Relaxed structures: CsSbP2O8

One point defect at a time was put into CsSbP2O8: O vacancy (4-fold site); P vacancy. The perfect cell has 36 atoms. Its lattice was held, and the atoms relaxed.

CsSbP2O8 (P-3), relaxed in r2SCAN (VASP):
{"group": "P-3", "cell": {"a": 4.847, "c": 9.242}, "sites": [["Cs", "1a", 0, 0, 0], ["O", "2d", "1/3", "2/3", 0.1521], ["O", "6g", 0.0556, 0.3502, 0.3741], ["P", "2d", "1/3", "2/3", 0.3118], ["Sb", "1b", 0, 0, 0.5]]}

A neutral O vacancy (4-fold site) in CsSbP2O8 (P-3), 36-atom cell, relaxed in r2SCAN (VASP):
{"group": "R3", "cell": {"a": 8.394, "c": 27.726}, "sites": [["Cs", "9b", 0.0088, 0.334, 0.6672], ["O", "3a", 0, 0, 0.6156], ["O", "3a", 0, 0, 0.9491], ["O", "9b", 0.001, 0.6633, 0.0502], ["O", "9b", 0.0786, 0.1991, 0.2097], ["O", "9b", 0.0802, 0.1981, 0.8752], ["O", "9b", 0.0813, 0.1982, 0.5416], ["O", "9b", 0.1972, 0.7856, 0.7903], ["O", "9b", 0.1985, 0.7854, 0.1239], ["O", "9b", 0.1989, 0.7864, 0.4581], ["P", "3a", 0, 0, 0.2336], ["P", "3a", 0, 0, 0.5622], ["P", "3a", 0, 0, 0.8957], ["P", "9b", 0.0003, 0.665, 0.1037], ["Sb", "9b", 0.0006, 0.3316, 0.1668]]}

A neutral O vacancy (4-fold site) in CsSbP2O8 (P-3), 36-atom cell, relaxed in PBEsol (VASP):
{"group": "R3", "cell": {"a": 8.406, "c": 27.624}, "sites": [["Cs", "9b", 0.0005, 0.3446, 0.6659], ["O", "3a", 0, 0, 0.0496], ["O", "3a", 0, 0, 0.3831], ["O", "9b", 0.0045, 0.6702, 0.2844], ["O", "9b", 0.0812, 0.5489, 0.5437], ["O", "9b", 0.0822, 0.5481, 0.8759], ["O", "9b", 0.0828, 0.5491, 0.2101], ["O", "9b", 0.1998, 0.0832, 0.1242], ["O", "9b", 0.2, 0.0849, 0.4579], ["O", "9b", 0.201, 0.0802, 0.7892], ["P", "3a", 0, 0, 0.1037], ["P", "3a", 0, 0, 0.4372], ["P", "3a", 0, 0, 0.7655], ["P", "9b", 0.002, 0.6684, 0.2303], ["Sb", "9b", 0.0022, 0.3348, 0.4999]]}

A neutral P vacancy in CsSbP2O8 (P-3), 36-atom cell, spin-polarized, relaxed in r2SCAN (VASP):
35
Lattice="0 7.2698 4.1972 0 7.2698 -4.1972 -9.2422 4.8465 0" pbc="T T T"
Cs -9.143 12.128 -4.118
O -3.433 8.841 -4.003
O -3.414 11.103 -2.969
P -2.841 9.665 -2.822
O -1.36 9.66 -2.841
O -5.744 7.848 -2.734
O -5.828 12.625 -2.734
O -3.402 9.101 -1.496
O -3.355 4.376 -1.448
P -6.278 7.29 -1.379
P -6.33 12.07 -1.364
O -7.759 7.303 -1.349
O -7.81 12.028 -1.324
O -5.723 5.836 -1.236
O -5.694 10.662 -1.203
O -5.654 8.126 -0.229
O -5.78 12.991 -0.232
Sb -4.602 4.808 0.014
Cs -9.239 9.615 -0.006
Sb -4.493 9.713 0.039
Cs -0.025 9.704 -0.001
Sb -4.585 14.542 -0.01
O -3.444 11.397 0.213
O -3.343 6.341 0.437
O -3.156 9.051 1.246
O -3.345 13.643 1.226
O -1.331 12.149 1.379
P -2.811 12.183 1.388
O -3.885 7.104 1.469
O -5.784 10.275 1.45
O -3.34 6.63 2.73
O -7.815 9.669 2.799
P -6.334 9.68 2.77
O -5.749 8.244 2.937
O -5.759 10.534 3.946

A neutral P vacancy in CsSbP2O8 (P-3), 36-atom cell, spin-polarized, relaxed in PBEsol (VASP):
35
Lattice="0 7.2796 4.2029 0 7.2796 -4.2029 -9.208 4.8531 0" pbc="T T T"
Cs -9.076 12.137 -4.085
O -3.409 8.869 -4.042
O -3.374 11.133 -2.965
O -1.318 9.665 -2.856
P -2.811 9.674 -2.834
O -5.753 7.886 -2.738
O -5.819 12.663 -2.738
O -3.379 9.09 -1.51
O -3.316 4.371 -1.448
P -6.274 7.301 -1.374
P -6.315 12.083 -1.36
O -5.708 5.835 -1.26
O -7.767 7.298 -1.345
O -7.808 12.036 -1.319
O -5.671 10.665 -1.217
O -5.653 8.133 -0.209
O -5.776 13.006 -0.209
Sb -4.589 4.804 0.009
Cs -9.181 9.595 -0.024
Sb -4.458 9.726 0.049
Cs -0.052 9.73 -0.006
Sb -4.575 14.569 0.001
O -3.429 11.448 0.187
O -3.318 6.36 0.455
O -3.127 9.058 1.242
O -3.307 13.689 1.245
O -5.783 10.311 1.45
P -2.782 12.208 1.384
O -1.289 12.171 1.374
O -3.852 7.105 1.481
O -3.317 6.629 2.731
O -7.827 9.675 2.798
P -6.334 9.691 2.768
O -5.746 8.241 2.923
O -5.769 10.537 3.973
